Relaxed structures: Zr5CN4

One point defect at a time was put into Zr5CN4: Zr vacancy (site 1 of 3); Zr vacancy (site 3 of 3); B interstitial. The perfect cell has 30 atoms. Its lattice was held, and the atoms relaxed.

Zr5CN4 (Immm), relaxed in r2SCAN:
{"group": "Immm", "cell": {"a": 3.262, "b": 4.609, "c": 16.309}, "sites": [["C", "2a", 0, 0, 0], ["N", "4i", 0, 0, 0.2017], ["N", "4i", 0, 0, 0.399], ["Zr", "2d", 0, 0.5, 0], ["Zr", "4j", 0, 0.5, 0.1998], ["Zr", "4j", 0, 0.5, 0.4007]]}

Zr5CN4 (Immm), relaxed in PBEsol:
{"group": "Immm", "cell": {"a": 3.238, "b": 4.574, "c": 16.181}, "sites": [["C", "2a", 0, 0, 0], ["N", "4i", 0, 0, 0.2015], ["N", "4i", 0, 0, 0.3993], ["Zr", "2d", 0, 0.5, 0], ["Zr", "4j", 0, 0.5, 0.1998], ["Zr", "4j", 0, 0.5, 0.4002]]}

A neutral Zr vacancy (site 1 of 3) in Zr5CN4 (Immm), 30-atom cell, relaxed in r2SCAN:
29
Lattice="3.2624 4.6087 0 6.5247 -4.6087 0 -1.6312 -2.3043 -8.1547" pbc="T T T"
Zr 4.894 -4.609 -8.096
C 1.631 -2.304 -8.136
C 4.902 -2.311 -8.149
C 8.148 -2.297 -8.149
N 3.178 -4.616 -6.578
N 0.084 0.007 -6.578
Zr -0.032 -2.276 -6.508
Zr 3.295 -2.333 -6.508
Zr 6.525 -2.304 -6.492
N 3.262 0 -6.493
N 1.631 -2.304 -4.861
Zr 1.557 -0.045 -4.901
Zr 4.968 0.045 -4.901
N 4.91 -2.168 -4.849
N 1.615 2.168 -4.849
Zr 3.301 -2.34 -3.29
Zr 6.525 -2.304 -3.323
N 3.262 0 -3.308
Zr 3.224 2.34 -3.29
N 0.093 0.005 -3.228
N 6.432 -0.005 -3.228
N 4.904 -2.307 -1.652
N 8.145 -2.301 -1.652
Zr 8.156 0 -1.659
N 4.894 2.304 -1.676
Zr 1.646 0.023 -1.595
Zr 4.879 -0.023 -1.595
Zr 3.285 2.32 -0.017
Zr 6.502 2.289 -0.017

A neutral Zr vacancy (site 1 of 3) in Zr5CN4 (Immm), 30-atom cell, relaxed in PBEsol:
29
Lattice="3.238 4.574 0 6.476 -4.574 0 -1.619 -2.287 -8.0906" pbc="T T T"
C 1.619 -2.287 -8.072
C 4.865 -2.293 -8.086
C 8.087 -2.281 -8.086
Zr 4.857 -4.574 -8.035
N 3.165 -4.581 -6.521
N 0.073 0.007 -6.521
Zr -0.031 -2.259 -6.45
Zr 3.269 -2.315 -6.45
Zr 6.476 -2.287 -6.436
N 3.238 0 -6.445
Zr 1.552 -0.042 -4.865
Zr 4.924 0.042 -4.865
N 1.619 -2.287 -4.826
N 4.872 -2.167 -4.816
N 1.604 2.167 -4.816
Zr 3.273 -2.321 -3.262
Zr 6.476 -2.287 -3.29
N 3.238 0 -3.28
Zr 3.203 2.321 -3.262
N 0.081 0.005 -3.207
N 6.395 -0.005 -3.207
Zr 8.095 0 -1.654
N 4.857 2.287 -1.658
N 4.867 -2.289 -1.634
N 8.085 -2.285 -1.634
Zr 1.634 0.022 -1.589
Zr 4.842 -0.022 -1.589
Zr 3.26 2.301 -0.018
Zr 6.454 2.273 -0.018

A neutral Zr vacancy (site 3 of 3) in Zr5CN4 (Immm), 30-atom cell, relaxed in r2SCAN:
{"group": "C2/m", "cell": {"a": 5.646, "b": 16.309, "c": 7.988, "beta": 90.06}, "sites": [["C", "2c", 0, 0, 0.5], ["C", "4i", 0.1544, 0.5, 0.83], ["N", "4h", 0, 0.2008, 0.5], ["N", "4h", 0, 0.3996, 0.5], ["N", "8j", 0.1669, 0.298, 0.8344], ["N", "8j", 0.177, 0.107, 0.8242], ["Zr", "4g", 0, 0.1949, 0], ["Zr", "4g", 0, 0.4039, 0], ["Zr", "4i", 0.1775, 0.5, 0.3293], ["Zr", "8j", 0.1603, 0.2989, 0.334], ["Zr", "8j", 0.1674, 0.0974, 0.3284]]}

A neutral Zr vacancy (site 3 of 3) in Zr5CN4 (Immm), 30-atom cell, relaxed in PBEsol:
{"group": "C2/m", "cell": {"a": 5.604, "b": 16.181, "c": 7.928, "beta": 90.06}, "sites": [["C", "2c", 0, 0, 0.5], ["C", "4i", 0.1558, 0.5, 0.8306], ["N", "4h", 0, 0.2003, 0.5], ["N", "4h", 0, 0.3999, 0.5], ["N", "8j", 0.1668, 0.2982, 0.8346], ["N", "8j", 0.176, 0.1061, 0.825], ["Zr", "4g", 0, 0.1951, 0], ["Zr", "4g", 0, 0.4031, 0], ["Zr", "4i", 0.176, 0.5, 0.3293], ["Zr", "8j", 0.1608, 0.299, 0.3344], ["Zr", "8j", 0.1669, 0.0981, 0.3287]]}

A neutral B interstitial in Zr5CN4 (Immm), 30-atom cell, relaxed in r2SCAN:
31
Lattice="3.2624 4.6087 0 6.5247 -4.6087 0 -1.6312 -2.3043 -8.1547" pbc="T T T"
N 3.255 -4.572 -6.517
Zr 3.272 -2.268 -6.546
Zr 6.524 -2.255 -6.547
N 3.264 -0.003 -6.498
N 6.519 -4.508 -6.379
Zr 0.001 -2.391 -6.184
Zr 4.899 -4.575 -4.902
N 4.903 -2.292 -4.879
Zr 1.613 -0.001 -4.905
Zr 4.903 -0.01 -4.871
N 1.709 -2.32 -4.816
N 8.07 -2.286 -4.819
N 6.439 -4.59 -3.335
Zr 3.272 -2.314 -3.283
Zr 6.53 -2.271 -3.253
N 3.341 -0.015 -3.339
N 6.534 0.012 -3.276
Zr 3.245 2.303 -3.25
Zr 1.632 -0.087 -1.97
N 8.15 -2.204 -1.776
N 4.895 2.302 -1.657
N 4.886 -2.268 -1.638
Zr 4.903 0.036 -1.609
Zr 8.155 0.049 -1.608
Zr 3.265 -2.285 0
Zr 6.593 -2.254 0
C 3.101 0.032 0
C 6.515 0.045 0
C 0.175 0.05 0
B 1.64 0.581 0
Zr 3.184 2.341 0

A neutral B interstitial in Zr5CN4 (Immm), 30-atom cell, relaxed in PBEsol:
31
Lattice="3.238 4.574 0 6.476 -4.574 0 -1.619 -2.287 -8.0906" pbc="T T T"
N 3.23 -4.537 -6.471
Zr 3.244 -2.25 -6.488
Zr 6.475 -2.243 -6.487
N 3.242 0.001 -6.451
N 6.471 -4.49 -6.356
Zr -0.001 -2.378 -6.137
Zr 4.858 -4.549 -4.868
Zr 1.6 -0.008 -4.873
N 1.692 -2.307 -4.778
N 4.866 -2.28 -4.844
N 8.014 -2.28 -4.781
Zr 4.873 -0.014 -4.84
N 6.395 -4.567 -3.31
Zr 3.254 -2.301 -3.25
N 3.31 -0.02 -3.313
Zr 6.477 -2.262 -3.223
N 6.485 0.007 -3.246
Zr 3.219 2.279 -3.218
Zr 1.618 -0.091 -1.953
N 8.09 -2.203 -1.735
N 4.849 -2.25 -1.62
Zr 4.863 0.037 -1.603
Zr 8.094 0.044 -1.604
N 4.861 2.288 -1.64
Zr 3.241 -2.266 0
Zr 6.513 -2.221 0
C 3.071 0.047 0
C 6.468 0.049 0
C 0.182 0.066 0
B 1.63 0.624 0
Zr 3.193 2.343 0
